Relaxed structures: BeZn5SSe5

Hydrostatic pressure was applied to BeZn5SSe5. The atoms and the lattice relaxed at each pressure.

BeZn5SSe5 (Pm), at 0.5 GPa, relaxed in r2SCAN:
{"group": "Pm", "cell": {"a": 6.762, "b": 3.908, "c": 9.581, "beta": 90.22}, "sites": [["Be", "1b", 0.8457, 0.5, 0.3365], ["S", "1b", 0.1473, 0.5, 0.4117], ["Se", "1a", 0.3348, 0, 0.0868], ["Se", "1a", 0.6839, 0, 0.4049], ["Se", "1a", 0.9991, 0, 0.752], ["Se", "1b", 0.498, 0.5, 0.7458], ["Se", "1b", 0.836, 0.5, 0.1015], ["Zn", "1a", 0.3237, 0, 0.3401], ["Zn", "1a", 0.6682, 0, 0.6579], ["Zn", "1a", 0.9979, 0, 0.0055], ["Zn", "1b", 0.1606, 0.5, 0.6564], ["Zn", "1b", 0.5047, 0.5, 0.001]]}

BeZn5SSe5 (Pm), at 0.5 GPa, relaxed in PBEsol:
{"group": "Pm", "cell": {"a": 6.721, "b": 3.885, "c": 9.526, "beta": 90.21}, "sites": [["Be", "1b", 0.8453, 0.5, 0.3371], ["S", "1b", 0.1472, 0.5, 0.4116], ["Se", "1a", 0.335, 0, 0.0869], ["Se", "1a", 0.6842, 0, 0.4042], ["Se", "1a", 0.9992, 0, 0.7521], ["Se", "1b", 0.498, 0.5, 0.7457], ["Se", "1b", 0.836, 0.5, 0.1021], ["Zn", "1a", 0.3233, 0, 0.3404], ["Zn", "1a", 0.6683, 0, 0.6574], ["Zn", "1a", 0.9978, 0, 0.0056], ["Zn", "1b", 0.1606, 0.5, 0.656], ["Zn", "1b", 0.5051, 0.5, 0.0009]]}

BeZn5SSe5 (Pm), at 1 GPa, relaxed in r2SCAN:
{"group": "Pm", "cell": {"a": 6.746, "b": 3.898, "c": 9.56, "beta": 90.22}, "sites": [["Be", "1b", 0.8456, 0.5, 0.3365], ["S", "1b", 0.1472, 0.5, 0.4117], ["Se", "1a", 0.3348, 0, 0.0869], ["Se", "1a", 0.684, 0, 0.4048], ["Se", "1a", 0.9991, 0, 0.7521], ["Se", "1b", 0.498, 0.5, 0.7457], ["Se", "1b", 0.8359, 0.5, 0.1016], ["Zn", "1a", 0.3238, 0, 0.3402], ["Zn", "1a", 0.6682, 0, 0.6578], ["Zn", "1a", 0.9979, 0, 0.0055], ["Zn", "1b", 0.1606, 0.5, 0.6563], ["Zn", "1b", 0.5048, 0.5, 0.001]]}

BeZn5SSe5 (Pm), at 1 GPa, relaxed in PBEsol:
{"group": "Pm", "cell": {"a": 6.705, "b": 3.876, "c": 9.505, "beta": 90.21}, "sites": [["Be", "1b", 0.8452, 0.5, 0.3371], ["S", "1b", 0.1471, 0.5, 0.4115], ["Se", "1a", 0.335, 0, 0.087], ["Se", "1a", 0.6843, 0, 0.404], ["Se", "1a", 0.9992, 0, 0.7522], ["Se", "1b", 0.498, 0.5, 0.7457], ["Se", "1b", 0.836, 0.5, 0.1022], ["Zn", "1a", 0.3233, 0, 0.3406], ["Zn", "1a", 0.6683, 0, 0.6573], ["Zn", "1a", 0.9978, 0, 0.0056], ["Zn", "1b", 0.1605, 0.5, 0.6559], ["Zn", "1b", 0.5052, 0.5, 0.0008]]}

BeZn5SSe5 (Pm), at 1.5 GPa, relaxed in r2SCAN:
{"group": "Pm", "cell": {"a": 6.731, "b": 3.889, "c": 9.54, "beta": 90.23}, "sites": [["Be", "1b", 0.8454, 0.5, 0.3366], ["S", "1b", 0.1472, 0.5, 0.4116], ["Se", "1a", 0.3349, 0, 0.0869], ["Se", "1a", 0.6841, 0, 0.4046], ["Se", "1a", 0.9991, 0, 0.7522], ["Se", "1b", 0.498, 0.5, 0.7457], ["Se", "1b", 0.8359, 0.5, 0.1017], ["Zn", "1a", 0.3238, 0, 0.3404], ["Zn", "1a", 0.6682, 0, 0.6577], ["Zn", "1a", 0.9979, 0, 0.0055], ["Zn", "1b", 0.1606, 0.5, 0.6562], ["Zn", "1b", 0.5049, 0.5, 0.0009]]}

BeZn5SSe5 (Pm), at 1.5 GPa, relaxed in PBEsol:
{"group": "Pm", "cell": {"a": 6.69, "b": 3.867, "c": 9.484, "beta": 90.21}, "sites": [["Be", "1b", 0.8451, 0.5, 0.3372], ["S", "1b", 0.1471, 0.5, 0.4114], ["Se", "1a", 0.3351, 0, 0.0871], ["Se", "1a", 0.6844, 0, 0.4039], ["Se", "1a", 0.9992, 0, 0.7523], ["Se", "1b", 0.498, 0.5, 0.7456], ["Se", "1b", 0.836, 0.5, 0.1024], ["Zn", "1a", 0.3234, 0, 0.3407], ["Zn", "1a", 0.6683, 0, 0.6572], ["Zn", "1a", 0.9978, 0, 0.0056], ["Zn", "1b", 0.1605, 0.5, 0.6558], ["Zn", "1b", 0.5053, 0.5, 0.0008]]}
